Relaxed structures: In2Al2PAs3

One point defect at a time was put into In2Al2PAs3: In-on-P antisite; As vacancy (next to 1 Al and 3 In); In vacancy (next to 1 As and 3 P). The perfect cell has 32 atoms. Its lattice was held, and the atoms relaxed.

In2Al2PAs3 (R3m), relaxed in LDA (VASP):
{"group": "R3m", "cell": {"a": 4.093, "c": 40.129}, "sites": [["Al", "3a", 0, 0, 0.311], ["Al", "3a", 0, 0, 0.5643], ["As", "3a", 0, 0, 0.25], ["As", "3a", 0, 0, 0.5038], ["As", "3a", 0, 0, 0.9966], ["In", "3a", 0, 0, 0.0618], ["In", "3a", 0, 0, 0.8126], ["P", "3a", 0, 0, 0.75]]}

A neutral In-on-P antisite in In2Al2PAs3 (R3m), 32-atom cell, relaxed in LDA (VASP):
{"group": "R3m", "cell": {"a": 8.186, "c": 40.129}, "sites": [["Al", "3a", 0, 0, 0.1901], ["Al", "3a", 0, 0, 0.9357], ["Al", "9b", 0.0011, 0.5005, 0.1895], ["Al", "9b", 0.0034, 0.5017, 0.9348], ["As", "3a", 0, 0, 0.2497], ["As", "3a", 0, 0, 0.5037], ["As", "3a", 0, 0, 0.9963], ["As", "9b", 0.0003, 0.5002, 0.2504], ["As", "9b", 0.0084, 0.5042, 0.9947], ["As", "9b", 0.1679, 0.3358, 0.8387], ["In", "3a", 0, 0, 0.4386], ["In", "3a", 0, 0, 0.6803], ["In", "3a", 0, 0, 0.7457], ["In", "9b", 0.0009, 0.5004, 0.6874], ["In", "9b", 0.1723, 0.3447, 0.7744], ["P", "9b", 0.1667, 0.3335, 0.0835]]}

A neutral As vacancy (next to 1 Al and 3 In) in In2Al2PAs3 (R3m), 32-atom cell, relaxed in LDA (VASP):
{"group": "R3m", "cell": {"a": 8.186, "c": 40.129}, "sites": [["Al", "3a", 0, 0, 0.4337], ["Al", "3a", 0, 0, 0.6892], ["Al", "9b", 0.0001, 0.5001, 0.6894], ["Al", "9b", 0.0036, 0.5018, 0.4379], ["As", "3a", 0, 0, 0.0028], ["As", "3a", 0, 0, 0.7503], ["As", "9b", 0.0003, 0.5001, 0.0038], ["As", "9b", 0.0026, 0.5013, 0.7515], ["As", "9b", 0.0099, 0.5049, 0.4982], ["In", "3a", 0, 0, 0.1857], ["In", "3a", 0, 0, 0.9349], ["In", "9b", 0.001, 0.5005, 0.9382], ["In", "9b", 0.0474, 0.5237, 0.185], ["P", "3a", 0, 0, 0.2493], ["P", "9b", 0.0054, 0.5027, 0.2487]]}

A neutral In vacancy (next to 1 As and 3 P) in In2Al2PAs3 (R3m), 32-atom cell, relaxed in LDA (VASP):
{"group": "R3m", "cell": {"a": 8.186, "c": 40.129}, "sites": [["Al", "3a", 0, 0, 0.4354], ["Al", "3a", 0, 0, 0.6879], ["Al", "9b", 0.0005, 0.5003, 0.4353], ["Al", "9b", 0.0051, 0.5026, 0.6869], ["As", "3a", 0, 0, 0.4973], ["As", "3a", 0, 0, 0.7494], ["As", "3a", 0, 0, 0.9994], ["As", "9b", 0.0005, 0.5002, 0.0026], ["As", "9b", 0.0011, 0.5006, 0.7493], ["As", "9b", 0.0025, 0.5013, 0.4964], ["In", "3a", 0, 0, 0.1881], ["In", "9b", 0.1677, 0.3354, 0.5244], ["In", "9b", 0.1709, 0.3419, 0.27], ["P", "3a", 0, 0, 0.2505], ["P", "9b", 0.1824, 0.3648, 0.5863]]}
